Relaxed structures: InGaO3

In InGaO3, one Ga atom in 8 was replaced by Al, Ge or Pb. All runs used one cell of 40 atoms, in which the atoms and the lattice relaxed.

Al substituting for Ga in InGaO3 (R32), 1 in 8, relaxed in PBEsol (VASP):
{"group": "R3", "cell": {"a": 10.543, "c": 13.877}, "sites": [["Al", "3a", 0, 0, 0.3986], ["Ga", "3a", 0, 0, 0.6053], ["Ga", "9b", 0.0002, 0.5, 0.3949], ["Ga", "9b", 0.1673, 0.8316, 0.9398], ["In", "3a", 0, 0, 0.1084], ["In", "3a", 0, 0, 0.8921], ["In", "9b", 0.0001, 0.4996, 0.8921], ["In", "9b", 0.0013, 0.5006, 0.108], ["O", "9b", 0, 0.639, 0.5005], ["O", "9b", 0.0008, 0.838, 0.0004], ["O", "9b", 0.0049, 0.8393, 0.3343], ["O", "9b", 0.0056, 0.3341, 0.3327], ["O", "9b", 0.0274, 0.1945, 0.8332], ["O", "9b", 0.1379, 0.0025, 0.497], ["O", "9b", 0.1663, 0.4717, 0.833], ["O", "9b", 0.1665, 0.6717, 0.3327]]}

Ge substituting for Ga in InGaO3 (R32), 1 in 8, relaxed in PBEsol (VASP):
{"group": "R3", "cell": {"a": 10.608, "c": 13.933}, "sites": [["Ga", "3a", 0, 0, 0.6097], ["Ga", "9b", 0.1652, 0.3334, 0.9383], ["Ga", "9b", 0.1673, 0.3349, 0.7277], ["Ge", "3a", 0, 0, 0.3984], ["In", "3a", 0, 0, 0.1087], ["In", "3a", 0, 0, 0.8932], ["In", "9b", 0.1664, 0.3345, 0.2242], ["In", "9b", 0.1678, 0.8311, 0.4416], ["O", "9b", 0.0013, 0.8382, 0.0003], ["O", "9b", 0.0019, 0.1371, 0.4971], ["O", "9b", 0.0037, 0.8399, 0.3356], ["O", "9b", 0.0067, 0.3348, 0.3324], ["O", "9b", 0.0284, 0.6938, 0.8342], ["O", "9b", 0.0291, 0.1944, 0.8329], ["O", "9b", 0.1659, 0.672, 0.3324], ["O", "9b", 0.166, 0.4717, 0.8333]]}
